Relaxed structures: Sc2PdZn5

One point defect at a time was put into Sc2PdZn5: Zn vacancy (10-fold site); Pd vacancy. The perfect cell has 32 atoms. Its lattice was held, and the atoms relaxed.

Sc2PdZn5 (P21/m), relaxed in PBEsol:
{"group": "P2_1/m", "cell": {"a": 3.497, "b": 8.983, "c": 8.508, "beta": 101.84}, "sites": [["Pd", "2e", 0.4595, 0.25, 0.9191], ["Sc", "2a", 0, 0, 0], ["Sc", "2e", 0.1701, 0.75, 0.34], ["Zn", "2e", 0.3882, 0.75, 0.7772], ["Zn", "4f", 0.215, 0.1042, 0.4296], ["Zn", "4f", 0.3673, 0.0208, 0.7349]]}

A neutral Zn vacancy (10-fold site) in Sc2PdZn5 (P21/m), 32-atom cell, relaxed in PBEsol:
31
Lattice="-6.9945 -0.001 0 1.7474 -8.3269 0 3.4973 0.0005 8.983" pbc="T T T"
Zn -0.388 -5.884 0.269
Zn -3.057 -5.625 0.279
Zn 0.062 -3.467 0.766
Zn -3.591 -3.241 1.822
Zn -1.493 -1.696 1.942
Zn -5.575 -1.55 1.895
Sc 1.744 -5.632 2.114
Pd -3.238 -7.475 2.238
Pd -0.195 -7.49 2.346
Sc -1.753 -5.197 2.78
Zn 0.251 -3.327 3.331
Sc -0.161 -0.299 4.093
Zn -2.157 -2.492 4.321
Zn -4.865 -1.824 4.318
Zn -4.361 -4.159 4.486
Zn -3.809 -6.485 4.581
Zn 0.46 -5.812 4.589
Sc -1.526 -8.001 4.82
Zn -1.946 -4.967 5.58
Sc 0.06 -3.098 6.132
Pd -1.492 -0.8 6.567
Pd 1.542 -0.815 6.659
Sc -3.433 -2.652 6.802
Zn 3.875 -6.742 7.013
Zn -0.196 -6.593 6.97
Zn 1.902 -5.037 7.109
Zn -1.759 -4.826 8.142
Zn 1.364 -2.654 8.633
Zn -1.3 -2.412 8.647
Sc -1.723 -8.306 8.95
Sc 1.775 -8.307 8.943

A neutral Pd vacancy in Sc2PdZn5 (P21/m), 32-atom cell, relaxed in PBEsol:
31
Lattice="-6.9945 -0.001 0 1.7474 -8.3269 0 3.4973 0.0005 8.983" pbc="T T T"
Zn -5.101 -2.155 0.05
Zn -1.791 -2.218 0.039
Zn 0.087 -6.17 0.158
Zn -3.466 -6.276 0.282
Zn -3.474 -3.832 0.933
Zn 0.083 -3.649 0.927
Zn -3.366 -8.049 2.246
Pd -0.058 -7.823 2.246
Sc 1.742 -5.668 2.246
Sc -1.605 -5.608 2.246
Zn -3.366 -1.599 2.246
Zn -3.474 -3.832 3.558
Zn 0.083 -3.649 3.564
Zn -3.466 -6.276 4.209
Zn 0.087 -6.17 4.333
Zn 1.893 -2.154 4.442
Zn -1.791 -2.218 4.452
Sc 0.013 -0.028 4.687
Sc -1.67 -8.259 4.757
Zn -1.771 -4.861 5.411
Zn 1.888 -4.829 5.431
Sc 0.055 -2.912 6.573
Zn 3.548 -6.56 6.702
Pd -1.695 -0.833 6.732
Pd 1.802 -0.833 6.742
Zn 0.05 -6.56 6.773
Sc -3.442 -2.913 6.901
Zn -1.609 -4.829 8.043
Zn 1.727 -4.861 8.064
Sc 1.827 -8.258 8.717
Sc -3.484 -0.029 8.787
